Relaxed structures: Pt2Te3

In Pt2Te3, one Pt atom in 12 (next to 3 Pt and 3 Te) was replaced by Li, Mg or W. All runs used one cell of 30 atoms, in which the atoms and the lattice relaxed.

Pt2Te3 (C2/m), relaxed in r2SCAN+rVV10:
{"group": "C2/m", "cell": {"a": 6.949, "b": 4.013, "c": 17.383, "beta": 97.69}, "sites": [["Pt", "4i", 0.051, 0, 0.1538], ["Pt", "4i", 0.1526, 0, 0.4579], ["Te", "4i", 0.0375, 0.5, 0.6124], ["Te", "4i", 0.142, 0.5, 0.9249], ["Te", "4i", 0.2446, 0.5, 0.2343]]}

Pt2Te3 (C2/m), relaxed in rVV10:
{"group": "C2/m", "cell": {"a": 7.088, "b": 4.093, "c": 17.797, "beta": 97.65}, "sites": [["Pt", "4i", 0.051, 0, 0.1538], ["Pt", "4i", 0.1526, 0, 0.4578], ["Te", "4i", 0.0377, 0.5, 0.6129], ["Te", "4i", 0.1419, 0.5, 0.925], ["Te", "4i", 0.2445, 0.5, 0.2342]]}

Li substituting for Pt (next to 3 Pt and 3 Te) in Pt2Te3 (C2/m), 1 in 12, relaxed in r2SCAN+rVV10:
30
Lattice="-3.4944 6.0524 0.0027 -3.4911 -6.0506 0.0106 1.21 -2.0285 17.0376" pbc="T T T"
Te -1.158 -2.024 1.301
Te -4.649 -0.004 1.306
Te -1.159 2.012 1.3
Pt 0.009 -0.005 2.631
Pt -3.483 -2.019 2.657
Pt -3.486 2.014 2.654
Te -2.319 -4.039 4.038
Te -2.314 -0.001 4.036
Te -2.321 4.037 4.031
Te -1.167 -2.061 6.543
Te -4.594 -0.005 6.548
Te -1.164 2.043 6.557
Pt -3.47 -2.018 7.796
Pt -3.476 2.014 7.794
Li 0.026 -0.013 7.945
Pt -2.273 -3.971 9.231
Pt -2.379 0.003 9.229
Pt -2.268 3.965 9.225
Te -1.103 -1.951 10.385
Te -4.708 0.002 10.391
Te -1.103 1.952 10.397
Te 0.037 -0.012 13.032
Te -3.458 -2.028 13.053
Te -3.456 2.008 13.051
Pt -2.287 -4.038 14.424
Pt -2.296 -0.008 14.422
Pt -2.289 4.021 14.421
Te -1.122 -2.021 15.77
Te -4.62 -0.006 15.775
Te -1.123 2.007 15.768

Li substituting for Pt (next to 3 Pt and 3 Te) in Pt2Te3 (C2/m), 1 in 12, relaxed in rVV10:
30
Lattice="-3.5632 6.1716 0.0057 -3.5608 -6.1703 0.0093 1.2303 -2.0621 17.4585" pbc="T T T"
Te -1.183 -2.062 1.328
Te -4.743 -0.003 1.335
Te -1.183 2.054 1.327
Pt -3.553 -2.058 2.716
Pt 0.009 -0.004 2.693
Pt -3.556 2.055 2.715
Te -2.366 -4.119 4.127
Te -2.36 -0.001 4.125
Te -2.367 4.116 4.122
Te -1.189 -2.091 6.712
Te -4.696 -0.002 6.719
Te -1.185 2.08 6.726
Pt -3.542 -2.056 7.989
Pt -3.545 2.056 7.988
Li 0.024 -0.01 8.149
Pt -2.32 -4.053 9.465
Pt -2.422 0.003 9.464
Pt -2.317 4.051 9.464
Te -1.126 -1.989 10.659
Te -4.802 0.003 10.666
Te -1.126 1.992 10.668
Te -3.531 -2.06 13.376
Te 0.034 -0.005 13.353
Te -3.528 2.056 13.375
Pt -2.336 -4.111 14.776
Pt -2.346 -0.002 14.774
Pt -2.336 4.105 14.776
Te -1.146 -2.054 16.155
Te -4.717 -0.001 16.162
Te -1.147 2.05 16.154

Mg substituting for Pt (next to 3 Pt and 3 Te) in Pt2Te3 (C2/m), 1 in 12, relaxed in r2SCAN+rVV10:
30
Lattice="-3.5014 6.0646 0.0046 -3.501 -6.0644 0.0096 1.2103 -2.0287 17.1437" pbc="T T T"
Te -1.163 -2.03 1.294
Te -4.659 -0.005 1.3
Te -1.163 2.02 1.287
Pt -3.492 -2.025 2.647
Pt 0.009 -0.005 2.609
Pt -3.494 2.017 2.646
Te -2.33 -4.059 4.013
Te -2.308 -0.003 4.011
Te -2.33 4.052 4.009
Te -1.21 -2.127 6.568
Te -4.533 -0.003 6.574
Te -1.211 2.124 6.561
Pt -3.482 -2.025 7.883
Pt -3.48 2.019 7.881
Mg 0.018 0 8.007
Pt -2.275 -3.981 9.34
Pt -2.385 -0.002 9.339
Pt -2.277 3.981 9.334
Te -1.098 -1.944 10.49
Te -4.734 0 10.497
Te -1.099 1.945 10.488
Te 0.036 -0.01 13.124
Te -3.47 -2.029 13.153
Te -3.465 2.017 13.151
Pt -2.295 -4.044 14.514
Pt -2.303 -0.006 14.513
Pt -2.295 4.032 14.516
Te -1.126 -2.02 15.855
Te -4.636 -0.003 15.861
Te -1.123 2.008 15.855

Mg substituting for Pt (next to 3 Pt and 3 Te) in Pt2Te3 (C2/m), 1 in 12, relaxed in rVV10:
30
Lattice="-3.5715 6.186 0.0111 -3.5669 -6.1834 0.0066 1.2269 -2.0557 17.5555" pbc="T T T"
Te -1.187 -2.065 1.319
Te -4.752 0.001 1.329
Te -1.189 2.064 1.315
Pt -3.561 -2.061 2.707
Pt 0.007 -0.002 2.672
Pt -3.563 2.061 2.709
Te -2.375 -4.137 4.102
Te -2.354 -0.001 4.104
Te -2.377 4.134 4.106
Te -1.234 -2.155 6.727
Te -4.632 0.008 6.736
Te -1.238 2.17 6.722
Pt -3.554 -2.056 8.071
Pt -3.553 2.068 8.072
Mg 0.015 0.007 8.191
Pt -2.328 -4.063 9.563
Pt -2.423 0.007 9.565
Pt -2.333 4.079 9.564
Te -1.128 -1.983 10.759
Te -4.82 0.01 10.769
Te -1.13 1.999 10.761
Te 0.03 0 13.442
Te -3.543 -2.058 13.471
Te -3.539 2.069 13.472
Pt -2.343 -4.113 14.861
Pt -2.354 0.004 14.863
Pt -2.345 4.121 14.871
Te -1.152 -2.05 16.237
Te -4.732 0.007 16.247
Te -1.15 2.055 16.24

W substituting for Pt (next to 3 Pt and 3 Te) in Pt2Te3 (C2/m), 1 in 12, relaxed in r2SCAN+rVV10:
30
Lattice="-3.4851 6.0365 0.0098 -3.4833 -6.0354 0.007 1.1988 -2.0083 17.2685" pbc="T T T"
Te -1.16 -2.017 1.296
Te -4.637 0 1.305
Te -1.161 2.016 1.299
Pt 0.007 -0.001 2.641
Pt -3.477 -2.013 2.657
Pt -3.477 2.011 2.657
Te -2.318 -4.034 4.032
Te -2.302 -0.001 4.033
Te -2.317 4.03 4.033
Te -1.099 -1.923 6.687
Te -4.731 0.005 6.696
Te -1.1 1.931 6.687
Pt -3.469 -2.008 7.853
Pt -3.468 2.017 7.854
W 0.017 0.003 8.407
Pt -2.286 -3.993 9.284
Pt -2.336 0.003 9.285
Pt -2.288 4 9.288
Te -1.129 -1.99 10.602
Te -4.645 0.004 10.611
Te -1.129 1.997 10.6
Te -3.454 -2.008 13.23
Te 0.028 0.005 13.239
Te -3.457 2.014 13.231
Pt -2.288 -4.016 14.613
Pt -2.296 0.003 14.614
Pt -2.289 4.023 14.613
Te -1.123 -2.005 15.963
Te -4.616 0.003 15.972
Te -1.125 2.012 15.964

W substituting for Pt (next to 3 Pt and 3 Te) in Pt2Te3 (C2/m), 1 in 12, relaxed in rVV10:
30
Lattice="-3.5537 6.1553 0.0094 -3.5525 -6.1546 0.0075 1.2233 -2.0491 17.6557" pbc="T T T"
Te -1.183 -2.057 1.323
Te -4.729 0 1.332
Te -1.184 2.055 1.326
Pt -3.546 -2.053 2.718
Pt 0.007 -0.001 2.703
Pt -3.546 2.051 2.719
Te -2.364 -4.113 4.123
Te -2.348 -0.001 4.124
Te -2.363 4.109 4.125
Te -1.116 -1.954 6.829
Te -4.833 0.004 6.838
Te -1.117 1.961 6.83
Pt -3.537 -2.048 8.027
Pt -3.536 2.056 8.028
W 0.018 0.002 8.593
Pt -2.338 -4.083 9.487
Pt -2.369 0.003 9.488
Pt -2.339 4.089 9.492
Te -1.154 -2.036 10.854
Te -4.729 0.004 10.862
Te -1.153 2.041 10.852
Te -3.522 -2.049 13.524
Te 0.029 0.003 13.534
Te -3.525 2.053 13.525
Pt -2.333 -4.098 14.939
Pt -2.34 0.002 14.94
Pt -2.334 4.102 14.939
Te -1.145 -2.046 16.323
Te -4.706 0.001 16.332
Te -1.147 2.051 16.324
